Relaxed structures: Hf2CH

Films of Hf2CH with (11-20) faces were cut to different thicknesses. Each has the bulk's composition, and bare surfaces. Indices refer to the conventional cell of the ordered crystal (R-3m). On the cubic axes of the simpler crystal in which H and C aren't told apart, (11-20) is of the type {110}. The in-plane lattice was held at the bulk's, and all atoms relaxed.

The (11-20) surface of Hf2CH (R-3m), 4.9 Å film, relaxed in PBEsol (GPAW):
12
Lattice="5.492 -0.0037 0 -1.9551 5.3338 0 0 0 16.2703" pbc="T T F"
C 2.746 -0.002 6.528
Hf 1.078 1.318 6.526
Hf 2.459 4.012 6.526
H -0.978 2.667 6.816
H 0 0 8.135
Hf 3.653 1.289 8.135
C 1.768 2.665 8.135
Hf -0.116 4.041 8.135
H -0.978 2.667 9.455
C 2.746 -0.002 9.743
Hf 1.078 1.318 9.744
Hf 2.459 4.012 9.744

The (11-20) surface of Hf2CH (R-3m), 6.5 Å film, relaxed in PBEsol (GPAW):
16
Lattice="5.492 -0.0037 0 -1.9551 5.3338 0 0 0 17.9055" pbc="T T F"
C 2.746 -0.002 6.532
Hf 1.047 1.326 6.508
Hf 2.49 4.004 6.508
H -0.978 2.667 6.809
Hf 3.581 1.309 8.124
C 1.768 2.665 8.1
Hf -0.044 4.021 8.124
H 0 0 8.289
H -0.978 2.667 9.617
C 2.746 -0.002 9.806
Hf 0.934 1.354 9.781
Hf 2.603 3.976 9.781
H 0 0 11.096
Hf 3.467 1.338 11.398
C 1.768 2.665 11.373
Hf 0.07 3.993 11.398

The (11-20) surface of Hf2CH (R-3m), 8.2 Å film, relaxed in PBEsol (GPAW):
20
Lattice="5.492 -0.0037 0 -1.9551 5.3338 0 0 0 19.5407" pbc="T T F"
C 2.746 -0.002 6.539
Hf 1.055 1.347 6.507
Hf 2.482 3.983 6.507
H -0.978 2.667 6.779
Hf 3.609 1.306 8.106
C 1.768 2.665 8.098
Hf -0.072 4.024 8.106
H 0 0 8.311
C 2.746 -0.002 9.77
Hf 1.006 1.343 9.77
H -0.978 2.667 9.77
Hf 2.531 3.987 9.77
H 0 0 11.23
Hf 3.609 1.306 11.434
C 1.768 2.665 11.442
Hf -0.072 4.024 11.434
H -0.978 2.667 12.761
C 2.746 -0.002 13.002
Hf 1.055 1.347 13.034
Hf 2.482 3.983 13.034

The (11-20) surface of Hf2CH (R-3m), 9.8 Å film, relaxed in PBEsol (GPAW):
24
Lattice="5.492 -0.0037 0 -1.9551 5.3338 0 0 0 21.1759" pbc="T T F"
C 2.746 -0.002 6.526
Hf 1.054 1.344 6.504
Hf 2.483 3.986 6.504
H -0.978 2.667 6.776
Hf 3.608 1.295 8.103
C 1.768 2.665 8.102
Hf -0.071 4.035 8.103
H 0 0 8.308
C 2.746 -0.002 9.76
Hf 0.983 1.343 9.756
H -0.978 2.667 9.761
Hf 2.554 3.987 9.756
H 0 0 11.415
Hf 3.532 1.321 11.42
C 1.768 2.665 11.416
Hf 0.005 4.01 11.42
H -0.978 2.667 12.867
C 2.746 -0.002 13.073
Hf 0.906 1.368 13.073
Hf 2.631 3.962 13.073
H 0 0 14.4
C 1.768 2.665 14.65
Hf 3.46 1.319 14.671
Hf 0.076 4.011 14.671
